K3VO3 (P213)

The starting structure is that of Rb3SbO3 (P213), with Sb replaced by V, and Rb replaced by K.

VASP relaxed the atoms and the lattice in PBE+U, with PBE PAW potentials (O, K_sv, V_pv), a 520 eV cutoff, Gaussian smearing of 0.05 eV, U = 3.25 eV on V d and 3×3×3 k-points along the computed cell's own vectors. r2SCAN was run once at that geometry, with no U, from the same starting spins. The spins are collinear and spin–orbit coupling is left out, so no moment has an orbital part. An atom's moment is the part within a sphere round it, so the atoms' moments needn't add up to the cell's.

Computing times, on virtual CPUs of a shared server
Method | k-points | Work | Runs | Total CPU time
PBE+U (VASP) | 3×3×3 | 1 cell of 28 atoms, relaxed | 7 | 2.8 h
r2SCAN (VASP) | 3×3×3 | 1 cell of 28 atoms, fixed geometry | 1 | 36 min
A total includes any relaxation, mostly from another method's geometry, and further runs for band edges, spin states, other properties or references, whose cells and meshes can differ.

A machine-learned potential finds that the relaxed structure, once disturbed, distorts and gains about 10 meV per atom or more. The PBE+U formation energy is against the pure elements, each relaxed by the same method but with no U on V. It includes the fitted corrections of Wang et al. (2021) that the Materials Project uses: −0.687 eV for each O and −1.700 eV for each V. In a test on known compounds, such values lay typically 0.05 eV per atom from measured enthalpies, and over 0.18 in one case of ten. It doesn't show whether the crystal is stable against other compounds.

The crystal is cubic (P213). Its 28-atom cell in POSCAR format:
K3VO3
1.0
8.6189 0 0
0 8.6189 0
0 0 8.6189
O K V
12 12 4
Direct
0.0058 0.2069 0.4337
0.0663 0.9942 0.7069
0.2069 0.4337 0.0058
0.2931 0.5663 0.5058
0.4337 0.0058 0.2069
0.4942 0.7931 0.9337
0.5058 0.2931 0.5663
0.5663 0.5058 0.2931
0.7069 0.0663 0.9942
0.7931 0.9337 0.4942
0.9337 0.4942 0.7931
0.9942 0.7069 0.0663
0.009 0.009 0.009
0.2291 0.2709 0.7291
0.2507 0.7507 0.7493
0.2493 0.2493 0.2493
0.2709 0.7291 0.2291
0.491 0.991 0.509
0.509 0.491 0.991
0.7291 0.2291 0.2709
0.7507 0.7493 0.2507
0.7493 0.2507 0.7507
0.7709 0.7709 0.7709
0.991 0.509 0.491
0.9709 0.0291 0.5291
0.5291 0.9709 0.0291
0.4709 0.4709 0.4709
0.0291 0.5291 0.9709

Spin moments in μB, in the same order of atoms:
PBE+U: 0.00 0.00 0.00 0.00 0.00 0.00 0.00 0.00 0.00 0.00 0.00 0.00 0.00 0.00 0.00 0.00 0.00 0.00 0.00 0.00 0.00 0.00 0.00 0.00 0.00 0.00 0.00 0.00
r2SCAN: 0.00 0.00 0.00 0.00 0.00 0.00 0.00 0.00 0.00 0.00 0.00 0.00 0.00 0.00 0.00 0.00 0.00 0.00 0.00 0.00 0.00 0.00 0.00 0.00 0.00 0.00 0.00 0.00

Net spin moment of the 28-atom cell: PBE+U gives 0.00 μB, r2SCAN gives 0.01 μB
Formation energy: PBE+U gives −1.883 eV/atom
Volume: PBE+U gives 22.87 Å³ per atom

In PBE+U the state given has no atom with a moment of 0.1 μB or more, and a gap at the computed k-points. Its spins started with sizes of 3 μB on V. The crystal was first relaxed from a start with parallel spins, and two other patterns of signs were then tried at that geometry. Both ended with much the same moments as the first. An order that wasn't tried may lie lower. The relaxation kept the symmetry of the atoms and their starting spins. Any distortions of under 0.02 Å were then averaged out.